Relaxed structures: Ga4NP2As

One point defect at a time was put into Ga4NP2As: As vacancy; Ga-on-As antisite; Ga interstitial. The perfect cell has 32 atoms. Its lattice was held, and the atoms relaxed.

Ga4NP2As (P3m1), relaxed in r2SCAN+D3(BJ)-ATM:
{"group": "P3m1", "cell": {"a": 3.721, "c": 12.246}, "sites": [["As", "1c", "2/3", "1/3", 0.5503], ["Ga", "1b", "1/3", "2/3", 0.009], ["Ga", "1b", "1/3", "2/3", 0.4691], ["Ga", "1c", "2/3", "1/3", 0.2694], ["Ga", "1c", "2/3", "1/3", 0.7484], ["N", "1b", "1/3", "2/3", 0.3104], ["P", "1b", "1/3", "2/3", 0.8166], ["P", "1c", "2/3", "1/3", 0.0769]]}

A neutral As vacancy in Ga4NP2As (P3m1), 32-atom cell, relaxed in r2SCAN:
{"group": "P3m1", "cell": {"a": 7.47, "c": 12.284}, "sites": [["As", "3d", 0.3278, 0.1639, 0.4547], ["Ga", "1b", "1/3", "2/3", 0.224], ["Ga", "1b", "1/3", "2/3", 0.7325], ["Ga", "1c", "2/3", "1/3", 0.5284], ["Ga", "1c", "2/3", "1/3", 0.9901], ["Ga", "3d", 0.1656, 0.3312, 0.9906], ["Ga", "3d", 0.1865, 0.3729, 0.5309], ["Ga", "3d", 0.3372, 0.1686, 0.7272], ["Ga", "3d", 0.34, 0.17, 0.2582], ["N", "1c", "2/3", "1/3", 0.6884], ["N", "3d", 0.1708, 0.3416, 0.6893], ["P", "1b", "1/3", "2/3", 0.9264], ["P", "1c", "2/3", "1/3", 0.1829], ["P", "3d", 0.1621, 0.3241, 0.1861], ["P", "3d", 0.3334, 0.1667, 0.9223]]}

A neutral As vacancy in Ga4NP2As (P3m1), 32-atom cell, relaxed in PBEsol:
{"group": "P3m1", "cell": {"a": 7.449, "c": 12.281}, "sites": [["As", "3d", 0.3259, 0.163, 0.4552], ["Ga", "1b", "1/3", "2/3", 0.2225], ["Ga", "1b", "1/3", "2/3", 0.7338], ["Ga", "1c", "2/3", "1/3", 0.5282], ["Ga", "1c", "2/3", "1/3", 0.9895], ["Ga", "3d", 0.1653, 0.3306, 0.991], ["Ga", "3d", 0.1889, 0.3779, 0.5311], ["Ga", "3d", 0.3372, 0.1686, 0.7262], ["Ga", "3d", 0.3409, 0.1705, 0.2588], ["N", "1c", "2/3", "1/3", 0.6885], ["N", "3d", 0.1711, 0.3421, 0.6898], ["P", "1b", "1/3", "2/3", 0.9272], ["P", "1c", "2/3", "1/3", 0.182], ["P", "3d", 0.1613, 0.3226, 0.186], ["P", "3d", 0.3332, 0.1666, 0.9215]]}

A neutral As vacancy in Ga4NP2As (P3m1), 32-atom cell, relaxed in r2SCAN+D3(BJ)-ATM:
{"group": "P3m1", "cell": {"a": 7.443, "c": 12.246}, "sites": [["As", "3d", 0.5029, 0.0059, 0.4546], ["Ga", "1a", 0, 0, 0.2256], ["Ga", "1a", 0, 0, 0.7329], ["Ga", "1b", "1/3", "2/3", 0.5283], ["Ga", "1b", "1/3", "2/3", 0.9898], ["Ga", "3d", 0.0035, 0.5017, 0.727], ["Ga", "3d", 0.0068, 0.5034, 0.2583], ["Ga", "3d", 0.2918, 0.1459, 0.5304], ["Ga", "3d", 0.3354, 0.1677, 0.9909], ["N", "1b", "1/3", "2/3", 0.6885], ["N", "3d", 0.325, 0.1625, 0.6892], ["P", "1a", 0, 0, 0.9265], ["P", "1b", "1/3", "2/3", 0.1825], ["P", "3d", 0.3424, 0.1712, 0.1863], ["P", "3d", 0.5001, 0.0002, 0.9221]]}

A neutral Ga-on-As antisite in Ga4NP2As (P3m1), 32-atom cell, relaxed in r2SCAN:
{"group": "P3m1", "cell": {"a": 7.47, "c": 12.284}, "sites": [["As", "3d", 0.5005, 0.0011, 0.4488], ["Ga", "1a", 0, 0, 0.2479], ["Ga", "1a", 0, 0, 0.4396], ["Ga", "1a", 0, 0, 0.7316], ["Ga", "1b", "1/3", "2/3", 0.5308], ["Ga", "1b", "1/3", "2/3", 0.9929], ["Ga", "3d", 0.3315, 0.1657, 0.5372], ["Ga", "3d", 0.335, 0.1675, 0.9892], ["Ga", "3d", 0.5003, 0.0005, 0.7327], ["Ga", "3d", 0.5012, 0.0025, 0.2488], ["N", "1b", "1/3", "2/3", 0.6888], ["N", "3d", 0.3396, 0.1698, 0.6934], ["P", "1a", 0, 0, 0.9233], ["P", "1b", "1/3", "2/3", 0.1847], ["P", "3d", 0.002, 0.501, 0.9235], ["P", "3d", 0.3331, 0.1666, 0.18]]}

A neutral Ga-on-As antisite in Ga4NP2As (P3m1), 32-atom cell, relaxed in PBEsol:
{"group": "P3m1", "cell": {"a": 7.449, "c": 12.281}, "sites": [["As", "3d", 0.5007, 0.0014, 0.4485], ["Ga", "1a", 0, 0, 0.2469], ["Ga", "1a", 0, 0, 0.4385], ["Ga", "1a", 0, 0, 0.7312], ["Ga", "1b", "1/3", "2/3", 0.5313], ["Ga", "1b", "1/3", "2/3", 0.9933], ["Ga", "3d", 0.0001, 0.5001, 0.7323], ["Ga", "3d", 0.331, 0.1655, 0.5382], ["Ga", "3d", 0.3351, 0.1676, 0.9889], ["Ga", "3d", 0.5013, 0.0026, 0.2488], ["N", "1b", "1/3", "2/3", 0.6894], ["N", "3d", 0.3392, 0.1696, 0.6944], ["P", "1a", 0, 0, 0.9232], ["P", "1b", "1/3", "2/3", 0.1848], ["P", "3d", 0.0024, 0.5012, 0.9232], ["P", "3d", 0.3333, 0.1667, 0.1795]]}

A neutral Ga-on-As antisite in Ga4NP2As (P3m1), 32-atom cell, relaxed in r2SCAN+D3(BJ)-ATM:
{"group": "P3m1", "cell": {"a": 7.443, "c": 12.246}, "sites": [["As", "3d", 0.5007, 0.0013, 0.4487], ["Ga", "1a", 0, 0, 0.2478], ["Ga", "1a", 0, 0, 0.4394], ["Ga", "1a", 0, 0, 0.7315], ["Ga", "1b", "1/3", "2/3", 0.5307], ["Ga", "1b", "1/3", "2/3", 0.9931], ["Ga", "3d", 0.3309, 0.1655, 0.5372], ["Ga", "3d", 0.3349, 0.1675, 0.9892], ["Ga", "3d", 0.5001, 0.0002, 0.7326], ["Ga", "3d", 0.5013, 0.0026, 0.2489], ["N", "1b", "1/3", "2/3", 0.689], ["N", "3d", 0.3393, 0.1696, 0.6936], ["P", "1a", 0, 0, 0.9232], ["P", "1b", "1/3", "2/3", 0.1848], ["P", "3d", 0.0021, 0.501, 0.9234], ["P", "3d", 0.3331, 0.1666, 0.1799]]}

A neutral Ga interstitial in Ga4NP2As (P3m1), 32-atom cell, relaxed in r2SCAN (doubtful: a reported test of magnetic order or of stability may not show what is said of it):
33
Lattice="7.4697 0 0 -3.7349 6.469 0 0 0 12.2835" pbc="T T T"
Ga -0.045 4.414 0.029
P 1.863 1.058 2.208
P 5.594 1.197 2.178
P 3.713 4.261 2.296
P -0.005 4.302 2.364
Ga 3.678 6.462 2.93
Ga 3.772 0.033 3.023
Ga 1.852 3.162 3.181
Ga -1.881 3.274 3.234
As 3.434 6.189 5.299
As 0.051 6.419 5.441
As 1.776 2.832 5.657
As 5.589 3.244 5.698
Ga 1.656 0.45 6.295
Ga 5.621 1.04 6.531
Ga 0.114 4.294 6.503
Ga 3.548 4.13 6.552
N -2.206 6.314 8.182
N 5.798 0.803 8.381
N 3.514 4.364 8.477
N 0.162 4.543 8.45
Ga 2.42 1.38 8.785
Ga -1.851 4.441 8.924
Ga 3.51 6.271 8.954
Ga 1.798 3.627 9.132
Ga 0.576 6.387 9.062
P -1.863 3.495 11.196
P -0.009 0.097 11.327
P 3.808 0.086 11.385
P 1.838 3.411 11.46
Ga 1.878 1.186 12.128
Ga 5.638 1.308 12.078
Ga 3.754 4.419 12.239

A neutral Ga interstitial in Ga4NP2As (P3m1), 32-atom cell, relaxed in PBEsol (doubtful: a reported test of magnetic order or of stability may not show what is said of it):
33
Lattice="7.4493 0 0 -3.7247 6.4513 0 0 0 12.281" pbc="T T T"
Ga -0.044 4.4 0.042
P 1.87 1.055 2.198
P 5.588 1.21 2.167
P 3.705 4.244 2.296
P 0.01 4.29 2.373
Ga 3.675 6.448 2.913
Ga 3.778 0.04 3.019
Ga 1.856 3.145 3.2
Ga -1.868 3.274 3.239
As 3.348 6.136 5.276
As 3.785 0 5.441
As 1.756 2.773 5.669
As -1.862 3.28 5.698
Ga 1.608 0.373 6.279
Ga 0.146 4.319 6.498
Ga 5.623 1.086 6.558
Ga 3.517 4.094 6.569
N -2.207 6.274 8.17
N 5.794 0.847 8.408
N 0.166 4.541 8.446
N 3.494 4.341 8.488
Ga 2.411 1.382 8.743
Ga -1.84 4.42 8.918
Ga 3.497 6.25 8.96
Ga 1.774 3.618 9.137
Ga 0.576 6.384 9.059
P -1.852 3.489 11.187
P -0.01 0.084 11.325
P 3.805 0.078 11.378
P 1.83 3.393 11.457
Ga 1.878 1.172 12.113
Ga 5.627 1.311 12.069
Ga 3.745 4.395 12.239

A neutral Ga interstitial in Ga4NP2As (P3m1), 32-atom cell, relaxed in r2SCAN+D3(BJ)-ATM (doubtful: a reported test of magnetic order or of stability may not show what is said of it):
33
Lattice="7.443 0 0 -3.7215 6.4458 0 0 0 12.2461" pbc="T T T"
Ga -0.048 4.397 0.031
P 1.857 1.053 2.201
P 5.576 1.197 2.168
P 3.7 4.242 2.288
P -0.002 4.286 2.358
Ga 3.664 6.438 2.918
Ga 3.762 0.035 3.014
Ga 1.846 3.148 3.176
Ga -1.872 3.265 3.227
As 3.409 6.162 5.278
As 0.055 6.403 5.424
As 1.767 2.812 5.64
As 5.57 3.241 5.68
Ga 1.645 0.437 6.27
Ga 5.605 1.047 6.516
Ga 3.53 4.112 6.534
Ga 0.118 4.284 6.482
N -2.196 6.285 8.153
N 5.783 0.82 8.365
N 0.162 4.528 8.425
N 3.499 4.346 8.455
Ga 2.409 1.377 8.751
Ga -1.845 4.417 8.895
Ga 3.499 6.251 8.931
Ga 0.574 6.371 9.034
Ga 1.785 3.611 9.108
P -1.856 3.478 11.155
P -0.007 0.095 11.294
P 3.794 0.084 11.349
P 1.83 3.398 11.427
Ga 5.618 1.303 12.04
Ga 1.872 1.182 12.092
Ga 3.743 4.4 12.202
